Relaxed structures: Au14ZnIn

In Au14ZnIn, one Au atom in 28 (site 2 of 5) was replaced by Pd or Ag. All runs used one cell of 32 atoms, in which the atoms and the lattice relaxed.

Au14ZnIn (P4/mmm), relaxed in r2SCAN:
{"group": "P4/mmm", "cell": {"a": 5.898, "c": 8.059}, "sites": [["Au", "1a", 0, 0, 0], ["Au", "1c", 0.5, 0.5, 0], ["Au", "2e", 0, 0.5, 0.5], ["Au", "2f", 0, 0.5, 0], ["Au", "8r", 0.2538, 0.2538, 0.2533], ["In", "1b", 0, 0, 0.5], ["Zn", "1d", 0.5, 0.5, 0.5]]}

Au14ZnIn (P4/mmm), relaxed in PBEsol:
{"group": "P4/mmm", "cell": {"a": 5.84, "c": 7.994}, "sites": [["Au", "1a", 0, 0, 0], ["Au", "1c", 0.5, 0.5, 0], ["Au", "2e", 0, 0.5, 0.5], ["Au", "2f", 0, 0.5, 0], ["Au", "8r", 0.2535, 0.2535, 0.2526], ["In", "1b", 0, 0, 0.5], ["Zn", "1d", 0.5, 0.5, 0.5]]}

Pd substituting for Au (site 2 of 5) in Au14ZnIn (P4/mmm), 1 in 28, relaxed in r2SCAN:
{"group": "I4/mmm", "cell": {"a": 8.289, "c": 16.232}, "sites": [["Au", "2b", 0, 0, 0.5], ["Au", "4c", 0, 0.5, 0], ["Au", "8f", 0.25, 0.25, 0.25], ["Au", "8h", 0.2493, 0.2493, 0], ["Au", "16n", 0, 0.2504, 0.1251], ["Au", "16n", 0, 0.2549, 0.373], ["In", "4e", 0, 0, 0.25], ["Pd", "2a", 0, 0, 0], ["Zn", "4d", 0, 0.5, 0.25]]}

Pd substituting for Au (site 2 of 5) in Au14ZnIn (P4/mmm), 1 in 28, relaxed in PBEsol:
{"group": "I4/mmm", "cell": {"a": 8.213, "c": 16.079}, "sites": [["Au", "2b", 0, 0, 0.5], ["Au", "4c", 0, 0.5, 0], ["Au", "8f", 0.25, 0.25, 0.25], ["Au", "8h", 0.2491, 0.2491, 0], ["Au", "16n", 0, 0.2505, 0.125], ["Au", "16n", 0, 0.2545, 0.3736], ["In", "4e", 0, 0, 0.2502], ["Pd", "2a", 0, 0, 0], ["Zn", "4d", 0, 0.5, 0.25]]}

Ag substituting for Au (site 2 of 5) in Au14ZnIn (P4/mmm), 1 in 28, relaxed in r2SCAN:
{"group": "I4/mmm", "cell": {"a": 8.337, "c": 16.123}, "sites": [["Ag", "2a", 0, 0, 0], ["Au", "2b", 0, 0, 0.5], ["Au", "4c", 0, 0.5, 0], ["Au", "8f", 0.25, 0.25, 0.25], ["Au", "8h", 0.2497, 0.2497, 0], ["Au", "16n", 0, 0.2533, 0.1261], ["Au", "16n", 0, 0.2539, 0.3731], ["In", "4e", 0, 0, 0.2493], ["Zn", "4d", 0, 0.5, 0.25]]}

Ag substituting for Au (site 2 of 5) in Au14ZnIn (P4/mmm), 1 in 28, relaxed in PBEsol:
{"group": "I4/mmm", "cell": {"a": 8.254, "c": 15.994}, "sites": [["Ag", "2a", 0, 0, 0], ["Au", "2b", 0, 0, 0.5], ["Au", "4c", 0, 0.5, 0], ["Au", "8f", 0.25, 0.25, 0.25], ["Au", "8h", 0.2496, 0.2496, 0], ["Au", "16n", 0, 0.253, 0.1258], ["Au", "16n", 0, 0.2534, 0.3735], ["In", "4e", 0, 0, 0.2494], ["Zn", "4d", 0, 0.5, 0.25]]}
